Crystal record: TiAlO3 (Pnma)

This crystal was built from Al2O3 (Pbcn) by replacing 50% of the Al by Ti in an ordered pattern.

How was it computed?
The geometry is from r2SCAN (VASP, 520 eV cutoff) under symmetry constraints. Values from PBEsol (VASP) follow a separate relaxation.

Computing times, on virtual CPUs of a shared Intel Xeon server
Method | k-points | One run
r2SCAN (VASP) | 5×7×7 | not given
r2SCAN (GPAW) | 5×7×7 | 26 min on 8 CPUs
PBEsol (VASP) | 5×7×7 | not given
SCAN (VASP) | 5×7×7 | not given
SCAN+rVV10 (VASP) | 5×7×7 | not given
HSE06 (VASP) | 3×4×4 | not given
PBEsol+DMFT (w2dynamics) | 8×8×6 | not given
One run is the wall time to compute the 20-atom cell from scratch, at fixed geometry with those k-points, plus any analysis of its bands, orbitals and charges, which differs between methods. DMFT's k-points and times are for primitive cells, which can have fewer atoms, and one run covers its bands and all the iterations of its loop.

r2SCAN often misses the gap of magnetic compounds like this one. The density of states is a broadened average over interpolated bands, and can be 20% or more from the value at the Fermi level itself. Bulk TiAlO3 was computed with parallel spins. At its relaxed geometry under PBEsol, the lower of two antiparallel starts ends about 80 meV per magnetic atom higher, and no other order was tried.

What does the calculation predict?
Property | r2SCAN | PBEsol
Formation energy (eV/atom) | −3.174 | −2.933
Spin moment per atom (μB) | 0.20 | 0.20
Volume per atom (Å³) | 8.95 | 8.96
Density of states within 0.4 eV of E_F (states/eV per atom) | 0.22 | 0.43

It has no band gap in r2SCAN, and the states at the Fermi level are mainly Ti d. Dynamical mean-field theory (PBEsol+DMFT in w2dynamics; U = 4.6 eV and J = 0.57 eV on Ti d; a static U of 8 eV on O p) describes the paramagnet at 600 K. Such results depend on U and J, and a gap is typically 0.6 eV off. The paramagnet is an insulator, whose states are 91% Ti d just below the gap and 94% just above. It has a gap of about 0.9 eV and unscreened d moments of up to 1.0 μB.

What is known of its stability?
At 0 K, the machine-learned potential SevenNet-0 finds no imaginary vibration in a supercell of 80 atoms. Its r2SCAN energy of mixing from Al2O3 and Ti2O3 in the Pbcn structure is +18 meV/atom.

Where are the atoms?
The crystal is orthorhombic (Pnma). Its primitive cell in extended XYZ format, in Å:
20
Lattice="7.1005 0 0 0 4.8538 0 0 0 5.1938" pbc="T T T"
O 6.836 4.534 1.616
O 6.836 0.319 4.213
O 3.286 2.746 3.578
O 3.286 2.107 0.981
O 1.065 1.842 2.317
O 5.945 2.746 3.578
O 2.395 0.319 4.213
O 4.615 4.269 0.28
O 4.615 0.585 2.877
O 2.395 4.534 1.616
O 5.945 2.107 0.981
O 1.065 3.012 4.914
Ti 1.065 1.093 0.414
Ti 4.615 3.52 2.183
Ti 4.615 1.334 4.78
Ti 1.065 3.761 3.011
Al 6.39 3.64 0
Al 2.84 1.213 2.597
Al 2.84 3.64 0
Al 6.39 1.213 2.597